Relaxed structures: Mg2PdAl

In Mg2PdAl, every Pd atom was replaced by Zn or Ag. Each began in the structure of Mg2PdAl, and the atoms and the lattice relaxed within its symmetry.

Mg2AgAl (P63/mmc), held on the lattice of Mg2PdAl, relaxed in r2SCAN:
{"group": "P6_3/mmc", "cell": {"a": 4.387, "c": 8.642}, "sites": [["Ag", "2c", "1/3", "2/3", 0.25], ["Al", "2b", 0, 0, 0.25], ["Mg", "4f", "1/3", "2/3", 0.5823]]}

Mg2AgAl (P63/mmc), held on the lattice of Mg2PdAl, relaxed in PBEsol:
{"group": "P6_3/mmc", "cell": {"a": 4.38, "c": 8.582}, "sites": [["Ag", "2c", "1/3", "2/3", 0.25], ["Al", "2b", 0, 0, 0.25], ["Mg", "4f", "1/3", "2/3", 0.5811]]}
